Relaxed structures: Li4SnSiP4

Hydrostatic pressure was applied to Li4SnSiP4. The atoms and the lattice relaxed at each pressure.

Li4SnSiP4 (Amm2), at 3 GPa, relaxed in PBEsol (GPAW):
{"group": "Amm2", "cell": {"a": 9.981, "b": 3.154, "c": 10.713}, "sites": [["Li", "2a", 0, 0, 0.8591], ["Li", "2b", 0.5, 0, 0.3291], ["Li", "4c", 0.2909, 0, 0.9444], ["P", "4c", 0.1908, 0, 0.7256], ["P", "4c", 0.337, 0, 0.1719], ["Si", "2b", 0.5, 0, 0.5644], ["Sn", "2a", 0, 0, 0.5635]]}

Li4SnSiP4 (Amm2), at 6 GPa, relaxed in PBEsol (GPAW):
{"group": "Amm2", "cell": {"a": 9.848, "b": 3.111, "c": 10.535}, "sites": [["Li", "2a", 0, 0, 0.858], ["Li", "2b", 0.5, 0, 0.3317], ["Li", "4c", 0.2903, 0, 0.944], ["P", "4c", 0.1893, 0, 0.7253], ["P", "4c", 0.338, 0, 0.1736], ["Si", "2b", 0.5, 0, 0.5648], ["Sn", "2a", 0, 0, 0.5597]]}

Li4SnSiP4 (Amm2), at 12 GPa, relaxed in PBEsol (GPAW):
{"group": "Amm2", "cell": {"a": 9.658, "b": 3.044, "c": 10.24}, "sites": [["Li", "2a", 0, 0, 0.8568], ["Li", "2b", 0.5, 0, 0.3344], ["Li", "4c", 0.291, 0, 0.9431], ["P", "4c", 0.1871, 0, 0.7256], ["P", "4c", 0.3388, 0, 0.1757], ["Si", "2b", 0.5, 0, 0.5653], ["Sn", "2a", 0, 0, 0.5548]]}
